Crystal record: SnTiSi2O8 (Cmmm)

SnTiSi2O8 was built from SnGeSi2O8 (Cmmm; itself made from SiO2 by substitution) by replacing Ge by Ti.

The DFT code relaxed the cell in PBE, with the DFT code's soft PAW datasets, plane waves to 420 eV, Gaussian smearing of 0.02 eV. That geometry also served for the hybrid HSEsol. A copy was also relaxed with the machine-learned potential MACE-MPA-0 and r2SCAN.

Computing times, on virtual CPUs of a shared Intel Xeon (Granite Rapids) server
Method | k-points | One run
PBE | 6×6×5 | 56 s on 1 CPU
r2SCAN | 6×6×5 | 40 s on 1 CPU
HSEsol | 4×4×3 | 3.4 min on 1 CPU
MACE-MPA-0 | n/a | under 1 s on 1 CPU
One run is the wall time to compute the 12-atom cell from scratch, at fixed geometry with those k-points, plus any analysis of its bands, orbitals and charges, which differs between methods.

The crystal is orthorhombic, Cmmm (No. 65), with a = 6.322 Å, b = 6.426 Å, c = 5.771 Å. Its sites are O 4i (0, 0.317, 0), 8o (0.216, 0, 0.236), 4j (0, 0.324, 1/2); Si 4l (0, 1/2, 0.244); Ti 2a (0, 0, 0); Sn 2d (0, 0, 1/2). Ti has 6 O at 1.93 to 2.04 Å; Si has 6 O at 1.80 to 1.86 Å; Sn has 6 O at 2.04 to 2.08 Å.

At 0 K, PBE finds no imaginary vibration at the zone centre.

Property | Method and value
Band gap (eV) | PBE gives 1.80, HSEsol gives 3.51, r2SCAN gives 2.31
Formation energy (eV/atom) | PBE gives −2.345, MACE-MPA-0 gives −2.545, r2SCAN gives −2.621
Volume per atom (Å³) | PBE gives 9.77, MACE-MPA-0 gives 9.68, r2SCAN gives 9.46
Bulk modulus (GPa) | PBE gives 229, MACE-MPA-0 gives 233, r2SCAN gives 264
Harmonic-mean hole mass (m_e) | PBE gives 1.58, r2SCAN gives 1.50
Shear modulus (GPa) | PBE gives 133, MACE-MPA-0 gives 140, r2SCAN gives 150

In PBE the gap is nearly direct; the valence edge is mainly O p; the conduction edge is mainly Ti d.